Relaxed structures: CaF2

A uniaxial stress strained CaF2 along [111]. Positive strain is tensile. The atoms and the rest of the lattice relaxed, so that the only stress is the imposed one.

CaF2 (Fm-3m), relaxed in r2SCAN (VASP):
{"group": "Fm-3m", "cell": {"a": 5.451}, "sites": [["Ca", "4a", 0, 0, 0], ["F", "8c", 0.25, 0.25, 0.25]]}

CaF2 (Fm-3m), -0.75% uniaxial strain along [111], relaxed in r2SCAN (VASP):
{"group": "R-3m", "cell": {"a": 3.864, "c": 9.371}, "sites": [["Ca", "3a", 0, 0, 0], ["F", "6c", 0, 0, 0.2505]]}

CaF2 (Fm-3m), -0.75% uniaxial strain along [111], relaxed in PBEsol (VASP):
{"group": "R-3m", "cell": {"a": 3.847, "c": 9.329}, "sites": [["Ca", "3a", 0, 0, 0], ["F", "6c", 0, 0, 0.2505]]}

CaF2 (Fm-3m), -0.75% uniaxial strain along [111], relaxed in LDA (SIESTA):
{"group": "R-3m", "cell": {"a": 3.783, "c": 9.174}, "sites": [["Ca", "3a", 0, 0, 0], ["F", "6c", 0, 0, 0.2506]]}

CaF2 (Fm-3m), -1.5% uniaxial strain along [111], relaxed in r2SCAN (VASP):
{"group": "R-3m", "cell": {"a": 3.874, "c": 9.3}, "sites": [["Ca", "3a", 0, 0, 0], ["F", "6c", 0, 0, 0.2511]]}

CaF2 (Fm-3m), -1.5% uniaxial strain along [111], relaxed in PBEsol (VASP):
{"group": "R-3m", "cell": {"a": 3.856, "c": 9.258}, "sites": [["Ca", "3a", 0, 0, 0], ["F", "6c", 0, 0, 0.2511]]}

CaF2 (Fm-3m), -1.5% uniaxial strain along [111], relaxed in LDA (SIESTA):
{"group": "R-3m", "cell": {"a": 3.793, "c": 9.105}, "sites": [["Ca", "3a", 0, 0, 0], ["F", "6c", 0, 0, 0.2513]]}

CaF2 (Fm-3m), -2.25% uniaxial strain along [111], relaxed in r2SCAN (VASP):
{"group": "R-3m", "cell": {"a": 3.883, "c": 9.229}, "sites": [["Ca", "3a", 0, 0, 0], ["F", "6c", 0, 0, 0.2517]]}

CaF2 (Fm-3m), -2.25% uniaxial strain along [111], relaxed in PBEsol (VASP):
{"group": "R-3m", "cell": {"a": 3.866, "c": 9.188}, "sites": [["Ca", "3a", 0, 0, 0], ["F", "6c", 0, 0, 0.2517]]}

CaF2 (Fm-3m), -2.25% uniaxial strain along [111], relaxed in LDA (Quantum ESPRESSO):
{"group": "R-3m", "cell": {"a": 3.79, "c": 9.004}, "sites": [["Ca", "3a", 0, 0, 0], ["F", "6c", 0, 0, 0.2519]]}

CaF2 (Fm-3m), -2.25% uniaxial strain along [111], other dimensions held, relaxed in r2SCAN (VASP):
{"group": "R-3m", "cell": {"a": 3.855, "c": 9.229}, "sites": [["Ca", "3a", 0, 0, 0], ["F", "6c", 0, 0, 0.2514]]}
